Relaxed structures: TiHfCN

A uniaxial stress strained TiHfCN along [001]. Positive strain is tensile. Indices refer to the conventional cell of the ordered crystal (Pm). The atoms and the rest of the lattice relaxed, so that the only stress is the imposed one.

TiHfCN (Pm), -0.8% uniaxial strain along [001], relaxed in r2SCAN (VASP):
{"group": "Pm", "cell": {"a": 6.311, "b": 4.426, "c": 6.985, "beta": 116.13}, "sites": [["C", "1a", 0.1253, 0, 0.7552], ["C", "1a", 0.6291, 0, 0.7536], ["C", "1b", 0.7549, 0.5, 0.5006], ["C", "1b", 0.9935, 0.5, 0.9975], ["Hf", "1a", 0.2493, 0, 0.5046], ["Hf", "1a", 0.5024, 0, 0.9977], ["Hf", "1a", 0.7555, 0, 0.5044], ["Hf", "1b", 0.3708, 0.5, 0.2476], ["N", "1a", 0.3709, 0, 0.2483], ["N", "1a", 0.878, 0, 0.2469], ["N", "1b", 0.2439, 0.5, 0.4959], ["N", "1b", 0.505, 0.5, 0.0026], ["Ti", "1a", 0.9929, 0, 0.9927], ["Ti", "1b", 0.1161, 0.5, 0.7495], ["Ti", "1b", 0.6371, 0.5, 0.7566], ["Ti", "1b", 0.8753, 0.5, 0.2463]]}

TiHfCN (Pm), -0.8% uniaxial strain along [001], relaxed in PBEsol (VASP):
{"group": "Pm", "cell": {"a": 6.27, "b": 4.398, "c": 6.937, "beta": 116.18}, "sites": [["C", "1a", 0.1246, 0, 0.7559], ["C", "1a", 0.6305, 0, 0.754], ["C", "1b", 0.756, 0.5, 0.5015], ["C", "1b", 0.9923, 0.5, 0.9964], ["Hf", "1a", 0.2493, 0, 0.5042], ["Hf", "1a", 0.5028, 0, 0.9985], ["Hf", "1a", 0.7549, 0, 0.5032], ["Hf", "1b", 0.3707, 0.5, 0.2476], ["N", "1a", 0.3698, 0, 0.2477], ["N", "1a", 0.8785, 0, 0.2463], ["N", "1b", 0.2441, 0.5, 0.4977], ["N", "1b", 0.5049, 0.5, 0.0012], ["Ti", "1a", 0.9936, 0, 0.9939], ["Ti", "1b", 0.118, 0.5, 0.7498], ["Ti", "1b", 0.635, 0.5, 0.7558], ["Ti", "1b", 0.8752, 0.5, 0.2464]]}

TiHfCN (Pm), +0.8% uniaxial strain along [001], relaxed in r2SCAN (VASP):
{"group": "Pm", "cell": {"a": 6.311, "b": 4.413, "c": 7.086, "beta": 116.32}, "sites": [["C", "1a", 0.3711, 0, 0.2454], ["C", "1a", 0.8753, 0, 0.2462], ["C", "1b", 0.2542, 0.5, 0.4992], ["C", "1b", 0.9962, 0.5, 0.0028], ["Hf", "1a", 0.2496, 0, 0.4949], ["Hf", "1a", 0.506, 0, 0.0029], ["Hf", "1a", 0.7438, 0, 0.4947], ["Hf", "1b", 0.1231, 0.5, 0.7526], ["N", "1a", 0.1227, 0, 0.7519], ["N", "1a", 0.6301, 0, 0.7524], ["N", "1b", 0.501, 0.5, 0.996], ["N", "1b", 0.7496, 0.5, 0.5057], ["Ti", "1a", 0.0018, 0, 0.0082], ["Ti", "1b", 0.3656, 0.5, 0.2488], ["Ti", "1b", 0.6288, 0.5, 0.7538], ["Ti", "1b", 0.8812, 0.5, 0.2444]]}

TiHfCN (Pm), +0.8% uniaxial strain along [001], relaxed in PBEsol (VASP):
{"group": "Pm", "cell": {"a": 6.266, "b": 4.388, "c": 7.036, "beta": 116.3}, "sites": [["C", "1a", 0.3696, 0, 0.2446], ["C", "1a", 0.8763, 0, 0.2458], ["C", "1b", 0.2544, 0.5, 0.4984], ["C", "1b", 0.996, 0.5, 0.0038], ["Hf", "1a", 0.2503, 0, 0.4962], ["Hf", "1a", 0.5054, 0, 0.0021], ["Hf", "1a", 0.7442, 0, 0.4952], ["Hf", "1b", 0.1231, 0.5, 0.7527], ["N", "1a", 0.1222, 0, 0.7526], ["N", "1a", 0.6311, 0, 0.7531], ["N", "1b", 0.5024, 0.5, 0.9974], ["N", "1b", 0.748, 0.5, 0.5038], ["Ti", "1a", 0.0012, 0, 0.007], ["Ti", "1b", 0.3673, 0.5, 0.2487], ["Ti", "1b", 0.6286, 0.5, 0.7536], ["Ti", "1b", 0.8798, 0.5, 0.2451]]}

TiHfCN (Pm), +1.6% uniaxial strain along [001], relaxed in r2SCAN (VASP):
{"group": "Pm", "cell": {"a": 6.313, "b": 4.407, "c": 7.1, "beta": 115.84}, "sites": [["C", "1a", 0.3716, 0, 0.2457], ["C", "1a", 0.8752, 0, 0.2461], ["C", "1b", 0.254, 0.5, 0.4991], ["C", "1b", 0.9963, 0.5, 0.003], ["Hf", "1a", 0.2489, 0, 0.4945], ["Hf", "1a", 0.5067, 0, 0.0033], ["Hf", "1a", 0.7432, 0, 0.4944], ["Hf", "1b", 0.1231, 0.5, 0.7528], ["N", "1a", 0.1227, 0, 0.752], ["N", "1a", 0.6295, 0, 0.7521], ["N", "1b", 0.5002, 0.5, 0.9951], ["N", "1b", 0.7506, 0.5, 0.5067], ["Ti", "1a", 0.0027, 0, 0.0087], ["Ti", "1b", 0.3649, 0.5, 0.2478], ["Ti", "1b", 0.6286, 0.5, 0.7538], ["Ti", "1b", 0.8817, 0.5, 0.2451]]}

TiHfCN (Pm), +1.6% uniaxial strain along [001], relaxed in PBEsol (VASP):
{"group": "Pm", "cell": {"a": 6.265, "b": 4.383, "c": 7.051, "beta": 115.82}, "sites": [["C", "1a", 0.3701, 0, 0.2449], ["C", "1a", 0.8762, 0, 0.2457], ["C", "1b", 0.2542, 0.5, 0.4982], ["C", "1b", 0.9962, 0.5, 0.004], ["Hf", "1a", 0.2497, 0, 0.4959], ["Hf", "1a", 0.506, 0, 0.0024], ["Hf", "1a", 0.7438, 0, 0.4949], ["Hf", "1b", 0.1231, 0.5, 0.7528], ["N", "1a", 0.1223, 0, 0.7527], ["N", "1a", 0.6306, 0, 0.7527], ["N", "1b", 0.5016, 0.5, 0.9966], ["N", "1b", 0.7488, 0.5, 0.5047], ["Ti", "1a", 0.002, 0, 0.0074], ["Ti", "1b", 0.3667, 0.5, 0.2478], ["Ti", "1b", 0.6284, 0.5, 0.7536], ["Ti", "1b", 0.8802, 0.5, 0.2457]]}

TiHfCN (Pm), +1.6% uniaxial strain along [001], other dimensions held, relaxed in r2SCAN (VASP):
{"group": "Pm", "cell": {"a": 6.33, "b": 4.419, "c": 7.112, "beta": 116.0}, "sites": [["C", "1a", 0.3717, 0, 0.2457], ["C", "1a", 0.8751, 0, 0.2461], ["C", "1b", 0.2539, 0.5, 0.4991], ["C", "1b", 0.9964, 0.5, 0.0029], ["Hf", "1a", 0.249, 0, 0.4945], ["Hf", "1a", 0.5066, 0, 0.0033], ["Hf", "1a", 0.7433, 0, 0.4945], ["Hf", "1b", 0.1231, 0.5, 0.7527], ["N", "1a", 0.1228, 0, 0.7518], ["N", "1a", 0.6294, 0, 0.7521], ["N", "1b", 0.5002, 0.5, 0.9951], ["N", "1b", 0.7506, 0.5, 0.5069], ["Ti", "1a", 0.0025, 0, 0.0088], ["Ti", "1b", 0.3647, 0.5, 0.2481], ["Ti", "1b", 0.6287, 0.5, 0.7538], ["Ti", "1b", 0.8818, 0.5, 0.2447]]}

TiHfCN (Pm), +1.6% uniaxial strain along [001], other dimensions held, relaxed in PBEsol (VASP):
{"group": "Pm", "cell": {"a": 6.287, "b": 4.393, "c": 7.061, "beta": 115.98}, "sites": [["C", "1a", 0.3701, 0, 0.245], ["C", "1a", 0.8761, 0, 0.2457], ["C", "1b", 0.2542, 0.5, 0.4983], ["C", "1b", 0.9962, 0.5, 0.0039], ["Hf", "1a", 0.2497, 0, 0.4958], ["Hf", "1a", 0.506, 0, 0.0024], ["Hf", "1a", 0.7438, 0, 0.495], ["Hf", "1b", 0.1231, 0.5, 0.7528], ["N", "1a", 0.1224, 0, 0.7526], ["N", "1a", 0.6305, 0, 0.7527], ["N", "1b", 0.5017, 0.5, 0.9966], ["N", "1b", 0.7489, 0.5, 0.5049], ["Ti", "1a", 0.0019, 0, 0.0075], ["Ti", "1b", 0.3666, 0.5, 0.2481], ["Ti", "1b", 0.6285, 0.5, 0.7537], ["Ti", "1b", 0.8803, 0.5, 0.2453]]}
